Relaxed structures: ScGeO

The outermost plane of Sc on both faces of a (100) film of ScGeO was replaced by La, Lu or Bi. The film has 12 atoms in its cell. They relaxed, at the in-plane lattice that an earlier step gave it.

A (100) film of ScGeO, about 7 Å thick (on the ordered crystal's own axes), relaxed in PBEsol:
12
Lattice="3.6939 0 0 0 6.7496 0 0 0 18.5417" pbc="T T F"
Ge 1.847 0.071 6.49
O 1.847 3.606 6.453
Sc 0 4.466 6.612
Ge 0 0.179 8.208
Sc 1.847 2.535 8.199
O 0 3.498 8.351
O 1.847 3.252 10.191
Sc 0 4.215 10.343
Ge 1.847 6.571 10.334
Sc 1.847 2.283 11.93
O 0 3.144 12.089
Ge 0 6.679 12.052

A (100) film of ScGeO, about 7 Å thick (on the ordered crystal's own axes), relaxed in r2SCAN:
12
Lattice="3.6939 0 0 0 6.7496 0 0 0 18.5417" pbc="T T F"
O 1.847 3.599 6.418
Ge 1.847 0.034 6.462
Sc 0 4.486 6.558
Ge 0 0.245 8.051
Sc 1.847 2.557 8.176
O 0 3.561 8.339
O 1.847 3.189 10.202
Sc 0 4.193 10.365
Ge 1.847 6.505 10.49
Sc 1.847 2.264 11.984
O 0 3.151 12.124
Ge 0 6.716 12.08

A (100) film of ScGeO, about 7 Å thick (on the ordered crystal's own axes), with La for the outermost Sc, relaxed in PBEsol:
12
Lattice="3.6939 0 0 0 6.7496 0 0 0 18.6379" pbc="T T F"
La 0 4.117 6.251
O 1.847 2.914 6.461
Ge 1.847 6.626 6.569
Ge 0 6.727 8.195
O 0 3.29 8.404
Sc 1.847 2.34 8.454
O 1.847 3.46 10.234
Sc 0 4.409 10.184
Ge 1.847 0.022 10.443
Ge 0 0.124 12.069
O 0 3.835 12.177
La 1.847 2.633 12.386

A (100) film of ScGeO, about 7 Å thick (on the ordered crystal's own axes), with La for the outermost Sc, relaxed in r2SCAN:
12
Lattice="3.6939 0 0 0 6.7496 0 0 0 18.6379" pbc="T T F"
La 0 4.081 6.201
O 1.847 2.881 6.445
Ge 1.847 6.607 6.558
Ge 0 6.711 8.122
O 0 3.281 8.4
Sc 1.847 2.323 8.462
O 1.847 3.468 10.238
Sc 0 4.426 10.176
Ge 1.847 0.039 10.516
Ge 0 0.143 12.08
O 0 3.869 12.193
La 1.847 2.669 12.436

A (100) film of ScGeO, about 7 Å thick (on the ordered crystal's own axes), with Lu for the outermost Sc, relaxed in PBEsol:
12
Lattice="3.6939 0 0 0 6.7496 0 0 0 18.6379" pbc="T T F"
O 1.847 3.487 6.427
Ge 1.847 0.122 6.546
Lu 0 4.5 6.536
Ge 0 0.222 8.268
Sc 1.847 2.542 8.25
O 0 3.525 8.393
O 1.847 3.225 10.245
Sc 0 4.208 10.388
Ge 1.847 6.527 10.37
Lu 1.847 2.25 12.102
Ge 0 6.627 12.092
O 0 3.263 12.211

A (100) film of ScGeO, about 7 Å thick (on the ordered crystal's own axes), with Lu for the outermost Sc, relaxed in r2SCAN:
12
Lattice="3.6939 0 0 0 6.7496 0 0 0 18.6379" pbc="T T F"
O 1.847 3.493 6.395
Ge 1.847 0.101 6.515
Lu 0 4.518 6.483
Ge 0 0.297 8.106
Sc 1.847 2.568 8.229
O 0 3.59 8.381
O 1.847 3.16 10.256
Sc 0 4.181 10.409
Ge 1.847 6.453 10.532
Ge 0 6.648 12.123
Lu 1.847 2.231 12.154
O 0 3.257 12.243

A (100) film of ScGeO, about 7 Å thick (on the ordered crystal's own axes), with Bi for the outermost Sc, relaxed in PBEsol:
12
Lattice="3.6939 0 0 0 6.7496 0 0 0 18.6379" pbc="T T F"
Ge 1.847 0.545 6.173
O 1.847 2.325 6.453
Bi 0 4.625 6.62
Ge 0 0.04 8.332
O 0 3.254 8.389
Sc 1.847 2.309 8.463
O 1.847 3.495 10.249
Sc 0 4.44 10.175
Ge 1.847 6.709 10.306
Bi 1.847 2.124 12.018
O 0 4.424 12.185
Ge 0 6.205 12.465

A (100) film of ScGeO, about 7 Å thick (on the ordered crystal's own axes), with Bi for the outermost Sc, relaxed in r2SCAN:
12
Lattice="3.6939 0 0 0 6.7496 0 0 0 18.6379" pbc="T T F"
Ge 1.847 0.583 6.129
O 1.847 2.336 6.439
Bi 0 4.65 6.607
Ge 0 0.043 8.325
O 0 3.281 8.373
Sc 1.847 2.31 8.454
Sc 0 4.439 10.184
O 1.847 3.468 10.265
Ge 1.847 6.706 10.312
Bi 1.847 2.099 12.031
O 0 4.414 12.199
Ge 0 6.166 12.509
